Hexagonal BaSbSi from first principles

BaSbSi was derived from BaGeSi (P-6m2) by replacing Ge by Sb.

Structure relaxed by r2SCAN in our DFT code. Relaxed separately: PBEsol (our DFT code).

Computing times, on virtual CPUs of a shared AMD EPYC server
Method | k-points | One run
r2SCAN (our DFT code) | 10×10×7 | 38 s on 1 CPU
r2SCAN (VASP) | 10×10×7 | not given
PBEsol (our DFT code) | 10×10×7 | 20 s on 1 CPU
SCAN (VASP) | 10×10×7 | not given
HSE06 (our DFT code) | 8×8×6 | 60 s on 2 CPUs
sX-LDA (VASP) | 8×8×6 | not given
One run is the wall time to compute the 3-atom cell from scratch, at fixed geometry with those k-points, plus any analysis of its bands, orbitals and charges, which differs between methods. sX-LDA (VASP) takes its exact exchange from every second k-point along each axis.

A machine-learned potential finds that this structure, once disturbed, distorts and gains at least 17 meV per atom. The plasma energy is the unscreened one, from the bands' slopes on the Fermi surface, which was sampled on a fine grid of its own, and not on the k-mesh. It is not the plasmon's energy, which is shifted by transitions between bands. Among metals that have been measured, Drude fits to optical data mostly come within 10% of such values for simple and noble metals. They are up to about 40% lower for transition metals and their compounds, and lower still for strongly correlated ones. The mean over directions is a root mean square, and can be far from the value in any one direction: here the values in the basal plane and along c differ by a factor of up to 1.7. The product ρλ of resistivity and mean free path follows from the Fermi surface alone, which was sampled on a fine grid of its own, and not on the k-mesh. It assumes one mean free path λ for all electrons, and gives neither ρ nor λ by itself. The smaller it is, the less resistivity a thin film's or wire's surfaces add. As a guide to real films it is rough: among metals that have been measured, fits to resistivity against thickness match it for some, and are larger for most, at times tenfold. The mean over directions is a harmonic one, and can be far from the value in any one direction: here the values in the basal plane and along c differ by a factor of up to 2.3.

Formation energy (eV/atom): r2SCAN gives −0.495, PBEsol gives −0.455
Volume per atom (Å³): r2SCAN gives 32.07, PBEsol gives 30.50
Drude plasma energy (mean over directions), in eV: r2SCAN gives 4.74, PBEsol gives 4.81
Resistivity times mean free path, ρλ (mean over directions), in 10⁻¹⁶ Ω m²: r2SCAN gives 18.2, PBEsol gives 15.4

It has no band gap in r2SCAN, and the states at the Fermi level are mainly Si p and Sb p. It has none in HSE06 or sX-LDA either.

At 0 K, the machine-learned potential PET-OMat-S finds almost no stiffness against one strain.

The crystal is hexagonal (P-6m2). Its primitive cell in POSCAR format:
BaSbSi
1.0
4.7604 0 0
-2.3802 4.1226 0
0 0 4.9025
Si Sb Ba
1 1 1
Direct
0.6667 0.3333 0.5
0.3333 0.6667 0.5
0 0 0